Relaxed structures from a DFT study of interstitial Mg in ZnTe (F-43m)

They can include metastable forms and reference structures, such as a clean host or a free molecule. Learned potentials proposed many of the starting structures, and made any amorphous part.

A periodic cell (MgTe27Zn27, charge +1, atomic moments summing to 0.6 μB), relaxed in r2SCAN+rVV10:
55
Lattice="9.1221 0 -9.1221 0 9.1221 -9.1221 9.1221 9.1221 0" pbc="T T T"
Zn 9.137 9.124 -18.224
Zn 12.183 12.168 -18.226
Te 10.687 10.611 -16.733
Te 13.741 13.656 -16.739
Te 16.765 16.686 -16.734
Zn 6.149 9.126 -15.246
Zn 9.174 12.138 -15.215
Zn 12.18 15.159 -15.247
Te 16.851 13.567 -13.784
Te 13.683 16.739 -13.768
Te 10.691 7.562 -13.695
Te 7.657 10.606 -13.702
Te 13.739 10.609 -13.691
Te 10.693 13.643 -13.697
Zn 9.198 9.114 -12.194
Zn 12.182 12.1 -12.188
Zn 6.162 12.158 -12.206
Mg 15.294 15.096 -12.242
Zn 9.155 15.151 -12.203
Te 10.693 4.532 -10.667
Te 13.735 7.568 -10.66
Te 10.686 10.599 -10.653
Te 16.768 10.611 -10.661
Te 4.599 10.657 -10.656
Te 7.648 13.651 -10.652
Zn 4.544 7.624 -10.61
Te 7.71 7.603 -10.626
Te 13.676 13.577 -10.602
Te 10.645 16.698 -10.648
Zn 9.172 12.133 -9.16
Zn 6.147 2.98 -9.102
Zn 9.195 6.034 -9.112
Zn 6.177 9.146 -9.091
Zn 12.221 9.094 -9.145
Zn 12.148 15.126 -9.068
Zn 6.134 15.187 -9.141
Te 7.652 4.52 -7.616
Te 4.6 7.571 -7.572
Te 10.688 7.579 -7.623
Te 7.666 10.622 -7.61
Te 13.72 10.605 -7.614
Te 10.664 13.627 -7.601
Zn 3.106 3.021 -6.101
Zn 6.158 6.027 -6.074
Zn 0.065 6.075 -6.109
Zn 3.063 9.123 -6.062
Zn 9.169 9.079 -6.102
Zn 6.11 12.117 -6.114
Te 4.603 4.526 -4.576
Te 7.65 7.577 -4.576
Te 10.669 10.63 -4.603
Zn 3.1 6.064 -3.056
Zn 12.148 9.162 -3.108
Zn 0.063 3.003 -3.034
Zn 6.13 9.094 -3.049
